Relaxed structures: InGa3Se4

In InGa3Se4, one Se atom in 16 (site 4 of 4) was replaced by P, Te or Bi. All runs used one cell of 32 atoms, in which the atoms and the lattice relaxed.

InGa3Se4 (P3m1), relaxed in rev-vdW-DF2 (VASP):
{"group": "P3m1", "cell": {"a": 3.853, "c": 16.194}, "sites": [["Ga", "1a", 0, 0, 0.5859], ["Ga", "1b", "1/3", "2/3", 0.0746], ["Ga", "1b", "1/3", "2/3", 0.9232], ["In", "1a", 0, 0, 0.4237], ["Se", "1a", 0, 0, 0.1456], ["Se", "1a", 0, 0, 0.852], ["Se", "1c", "2/3", "1/3", 0.3373], ["Se", "1c", "2/3", "1/3", 0.6575]]}

P substituting for Se (site 4 of 4) in InGa3Se4 (P3m1), 1 in 16, spin-polarized, relaxed in r2SCAN+D3(BJ) (VASP):
{"group": "P3m1", "cell": {"a": 7.654, "c": 15.832}, "sites": [["Ga", "1b", "1/3", "2/3", 0.0805], ["Ga", "1b", "1/3", "2/3", 0.9264], ["Ga", "1c", "2/3", "1/3", 0.4114], ["Ga", "3d", 0.1576, 0.3152, 0.4077], ["Ga", "3d", 0.3334, 0.1667, 0.9261], ["Ga", "3d", 0.3334, 0.1667, 0.0799], ["In", "1c", "2/3", "1/3", 0.576], ["In", "3d", 0.1667, 0.3334, 0.5732], ["P", "1a", 0, 0, 0.3425], ["Se", "1a", 0, 0, 0.6608], ["Se", "1c", "2/3", "1/3", 0.1502], ["Se", "1c", "2/3", "1/3", 0.8557], ["Se", "3d", 0.0013, 0.5006, 0.3442], ["Se", "3d", 0.0016, 0.5008, 0.6613], ["Se", "3d", 0.1662, 0.3324, 0.1504], ["Se", "3d", 0.1667, 0.3335, 0.856]]}

P substituting for Se (site 4 of 4) in InGa3Se4 (P3m1), 1 in 16, spin-polarized, relaxed in rev-vdW-DF2 (VASP):
{"group": "P3m1", "cell": {"a": 7.724, "c": 15.794}, "sites": [["Ga", "1b", "1/3", "2/3", 0.0808], ["Ga", "1b", "1/3", "2/3", 0.9249], ["Ga", "1c", "2/3", "1/3", 0.4113], ["Ga", "3d", 0.1565, 0.3129, 0.4075], ["Ga", "3d", 0.3335, 0.1667, 0.9247], ["Ga", "3d", 0.3335, 0.1668, 0.0803], ["In", "1c", "2/3", "1/3", 0.5777], ["In", "3d", 0.1666, 0.3332, 0.5745], ["P", "1a", 0, 0, 0.3387], ["Se", "1a", 0, 0, 0.6641], ["Se", "1c", "2/3", "1/3", 0.1525], ["Se", "1c", "2/3", "1/3", 0.8524], ["Se", "3d", 0.0014, 0.5007, 0.3426], ["Se", "3d", 0.0019, 0.5009, 0.6644], ["Se", "3d", 0.1663, 0.3325, 0.1525], ["Se", "3d", "1/6", 0.3333, 0.8527]]}

Te substituting for Se (site 4 of 4) in InGa3Se4 (P3m1), 1 in 16, relaxed in r2SCAN+D3(BJ) (VASP):
{"group": "P3m1", "cell": {"a": 7.675, "c": 16.341}, "sites": [["Ga", "1b", "1/3", "2/3", 0.0732], ["Ga", "1b", "1/3", "2/3", 0.9247], ["Ga", "1c", "2/3", "1/3", 0.4173], ["Ga", "3d", 0.1704, 0.3409, 0.4177], ["Ga", "3d", 0.3335, 0.1668, 0.9256], ["Ga", "3d", 0.3339, 0.1669, 0.0745], ["In", "1c", "2/3", "1/3", 0.5771], ["In", "3d", 0.1678, 0.3356, 0.5771], ["Se", "1a", 0, 0, 0.6591], ["Se", "1c", "2/3", "1/3", 0.1437], ["Se", "1c", "2/3", "1/3", 0.8573], ["Se", "3d", 0.0004, 0.5002, 0.3482], ["Se", "3d", 0.1663, 0.3327, 0.8571], ["Se", "3d", 0.1674, 0.3348, 0.1424], ["Se", "3d", 0.5003, 0.0006, 0.6613], ["Te", "1a", 0, 0, 0.3358]]}

Te substituting for Se (site 4 of 4) in InGa3Se4 (P3m1), 1 in 16, relaxed in rev-vdW-DF2 (VASP):
{"group": "P3m1", "cell": {"a": 7.746, "c": 16.266}, "sites": [["Ga", "1b", "1/3", "2/3", 0.0738], ["Ga", "1b", "1/3", "2/3", 0.9233], ["Ga", "1c", "2/3", "1/3", 0.4165], ["Ga", "3d", 0.1702, 0.3404, 0.4171], ["Ga", "3d", 0.3335, 0.1668, 0.9244], ["Ga", "3d", 0.3338, 0.1669, 0.0753], ["In", "1c", "2/3", "1/3", 0.5783], ["In", "3d", 0.1678, 0.3356, 0.5783], ["Se", "1a", 0, 0, 0.6621], ["Se", "1c", "2/3", "1/3", 0.1463], ["Se", "1c", "2/3", "1/3", 0.8542], ["Se", "3d", 0.0007, 0.5003, 0.3457], ["Se", "3d", 0.1663, 0.3325, 0.854], ["Se", "3d", 0.1675, 0.335, 0.145], ["Se", "3d", 0.5004, 0.0007, 0.6642], ["Te", "1a", 0, 0, 0.3333]]}

Bi substituting for Se (site 4 of 4) in InGa3Se4 (P3m1), 1 in 16, spin-polarized, relaxed in r2SCAN+D3(BJ) (VASP):
{"group": "P3m1", "cell": {"a": 7.693, "c": 16.192}, "sites": [["Bi", "1a", 0, 0, 0.3203], ["Ga", "1b", "1/3", "2/3", 0.0722], ["Ga", "1b", "1/3", "2/3", 0.9221], ["Ga", "1c", "2/3", "1/3", 0.4177], ["Ga", "3d", 0.1638, 0.3275, 0.4177], ["Ga", "3d", 0.3338, 0.1669, 0.9242], ["Ga", "3d", 0.3348, 0.1674, 0.0746], ["In", "1c", "2/3", "1/3", 0.5793], ["In", "3d", 0.1675, 0.335, 0.5789], ["Se", "1a", 0, 0, 0.6626], ["Se", "1c", "2/3", "1/3", 0.1447], ["Se", "1c", "2/3", "1/3", 0.8556], ["Se", "3d", 0.002, 0.501, 0.3514], ["Se", "3d", 0.1661, 0.3321, 0.8555], ["Se", "3d", 0.1676, 0.3353, 0.1421], ["Se", "3d", 0.5002, 0.0005, 0.6641]]}

Bi substituting for Se (site 4 of 4) in InGa3Se4 (P3m1), 1 in 16, spin-polarized, relaxed in rev-vdW-DF2 (VASP):
{"group": "P3m1", "cell": {"a": 7.766, "c": 16.141}, "sites": [["Bi", "1a", 0, 0, 0.3177], ["Ga", "1b", "1/3", "2/3", 0.0727], ["Ga", "1b", "1/3", "2/3", 0.9207], ["Ga", "1c", "2/3", "1/3", 0.4175], ["Ga", "3d", 0.163, 0.3261, 0.4174], ["Ga", "3d", 0.3338, 0.1669, 0.9225], ["Ga", "3d", 0.3349, 0.1674, 0.0749], ["In", "1c", "2/3", "1/3", 0.5808], ["In", "3d", 0.1677, 0.3353, 0.5804], ["Se", "1a", 0, 0, 0.6656], ["Se", "1c", "2/3", "1/3", 0.1469], ["Se", "1c", "2/3", "1/3", 0.8522], ["Se", "3d", 0.0022, 0.5011, 0.3496], ["Se", "3d", 0.1661, 0.3321, 0.8522], ["Se", "3d", 0.1676, 0.3352, 0.1443], ["Se", "3d", 0.5003, 0.0006, 0.6673]]}
